Relaxed structures: Ge4SSe3

In Ge4SSe3 at 6 GPa, every Ge atom was replaced by Sn or Pb. Each began in the structure of Ge4SSe3, and the atoms and the lattice relaxed at 6 GPa within its symmetry.

Ge4SSe3 (Pm), at 6 GPa, relaxed in rev-vdW-DF2 (VASP):
{"group": "Pm", "cell": {"a": 4.076, "b": 3.777, "c": 10.387, "beta": 90.17}, "sites": [["Ge", "1a", 0.6181, 0, 0.614], ["Ge", "1a", 0.9063, 0, 0.1145], ["Ge", "1b", 0.0782, 0.5, 0.875], ["Ge", "1b", 0.4119, 0.5, 0.389], ["S", "1b", 0.0046, 0.5, 0.6449], ["Se", "1a", 0.504, 0, 0.8571], ["Se", "1a", 0.9914, 0, 0.3607], ["Se", "1b", 0.4855, 0.5, 0.1447]]}

Sn4SSe3 (Pm), at 6 GPa, relaxed in rev-vdW-DF2 (VASP):
{"group": "Pm", "cell": {"a": 4.151, "b": 4.072, "c": 11.085, "beta": 90.37}, "sites": [["S", "1b", 0.0135, 0.5, 0.3576], ["Se", "1a", 0.5096, 0, 0.1396], ["Se", "1a", 0.9795, 0, 0.6382], ["Se", "1b", 0.4826, 0.5, 0.8586], ["Sn", "1a", 0.5847, 0, 0.3839], ["Sn", "1a", 0.9522, 0, 0.885], ["Sn", "1b", 0.0391, 0.5, 0.124], ["Sn", "1b", 0.4389, 0.5, 0.6131]]}

Pb4SSe3 (Pm), at 6 GPa, relaxed in rev-vdW-DF2 (VASP):
{"group": "Pm", "cell": {"a": 4.075, "b": 4.352, "c": 11.292, "beta": 90.05}, "sites": [["Pb", "1a", 0.5016, 0, 0.3784], ["Pb", "1a", 0.9995, 0, 0.8785], ["Pb", "1b", 0.0004, 0.5, 0.1293], ["Pb", "1b", 0.4987, 0.5, 0.6201], ["S", "1b", 0.0006, 0.5, 0.3675], ["Se", "1a", 0.5002, 0, 0.1297], ["Se", "1a", 0.9993, 0, 0.6277], ["Se", "1b", 0.4996, 0.5, 0.8688]]}
